Computed properties of CdBiI (P21/m)

CdBiI was derived from CdSbI (P21/m) by replacing Sb by Bi.

We optimised the atoms and lattice with plane-wave rVV10 in our DFT code, keeping the symmetry. We then ran the hybrid HSE06+D3(BJ) (VASP) on the result. For comparison we relaxed it with r2SCAN+D3(BJ) (our DFT code).

Computing times, on virtual CPUs of a shared AMD EPYC server
Method | k-points | One run
rVV10 (our DFT code) | 7×8×3 | 57 s on 1 CPU
r2SCAN+D3(BJ) (our DFT code) | 7×8×3 | 46 s on 1 CPU
rMGGAC (VASP) | 7×8×3 | not given
HISS (our DFT code) | 4×5×2 | 48 s on 2 CPUs
HSE06+D3(BJ) (VASP) | 4×5×2 | not given
One run is the wall time to compute the 6-atom cell from scratch, at fixed geometry with those k-points, plus any analysis of its bands, orbitals and charges, which differs between methods.

An atom moved by 2.3 Å as the cell relaxed, so its bonds may not be those that it was built with. Spin-orbit coupling is left out of the properties listed below, though the crystal holds Bi and I. The formation energy's elemental references include the I2 molecule. The geometry comes from the rVV10 functional, which tends to make lattice constants too large, by up to about 3%.

data_CdBiI
_symmetry_space_group_name_H-M 'P21/m'
_symmetry_Int_Tables_number 11
_cell_length_a 5.138
_cell_length_b 4.534
_cell_length_c 9.686
_cell_angle_alpha 90
_cell_angle_beta 102.37
_cell_angle_gamma 90
loop_
_atom_site_label
_atom_site_fract_x
_atom_site_fract_y
_atom_site_fract_z
Cd1 0.4412 0.25 0.6835
Bi1 0.2942 0.25 0.9526
I1 0.1851 0.25 0.3722

Band gap (eV): rVV10 gives 0.51, HSE06+D3(BJ) gives 0.97, r2SCAN+D3(BJ) gives 1.01
Formation energy (eV/atom): rVV10 gives −0.432, r2SCAN+D3(BJ) gives −0.440
Volume per atom (Å³): rVV10 gives 36.74, r2SCAN+D3(BJ) gives 35.99
Bulk modulus (GPa): rVV10 gives 20, r2SCAN+D3(BJ) gives 18

In rVV10 the gap is indirect; the valence edge is mainly Bi p, I p and Cd s. The machine-learned potential SevenNet-0+D3(BJ) has no result, as it relaxes the crystal to another structure.

At 0 K, rVV10 finds no imaginary vibration at the zone centre.